Relaxed structures: Ti2TaCo3

In Ti2TaCo3, every Ti atom was replaced by Al, Cu, Zr or Nb. Each began in the structure of Ti2TaCo3, and the atoms and the lattice relaxed within its symmetry.

Ti2TaCo3 (Cm), relaxed in PBEsol:
{"group": "Cm", "cell": {"a": 11.27, "b": 3.626, "c": 7.715, "beta": 91.16}, "sites": [["Co", "2a", 0.0782, 0.5, 0.1108], ["Co", "2a", 0.0838, 0, 0.3883], ["Co", "2a", 0.2512, 0, 0.6172], ["Co", "2a", 0.2513, 0.5, 0.8848], ["Co", "2a", 0.2521, 0, 0.128], ["Co", "2a", 0.4174, 0, 0.3737], ["Ta", "2a", 0.3978, 0, 0.8844], ["Ta", "2a", 0.4064, 0.5, 0.5991], ["Ti", "2a", 0.1, 0.5, 0.6202], ["Ti", "2a", 0.1013, 0, 0.8915], ["Ti", "2a", 0.228, 0.5, 0.336], ["Ti", "2a", 0.4324, 0.5, 0.1657]]}

Zr2TaCo3 (Cm), held on the lattice of Ti2TaCo3, relaxed in PBEsol:
{"group": "Cm", "cell": {"a": 11.272, "b": 3.625, "c": 7.715, "beta": 91.16}, "sites": [["Co", "2a", 0.0786, 0, 0.4118], ["Co", "2a", 0.0847, 0.5, 0.0881], ["Co", "2a", 0.2564, 0, 0.6181], ["Co", "2a", 0.2573, 0, 0.1201], ["Co", "2a", 0.2623, 0.5, 0.8848], ["Co", "2a", 0.4133, 0, 0.3857], ["Ta", "2a", 0.3953, 0, 0.8818], ["Ta", "2a", 0.3966, 0.5, 0.6018], ["Zr", "2a", 0.0945, 0.5, 0.6255], ["Zr", "2a", 0.1015, 0, 0.8819], ["Zr", "2a", 0.2217, 0.5, 0.3323], ["Zr", "2a", 0.4378, 0.5, 0.168]]}
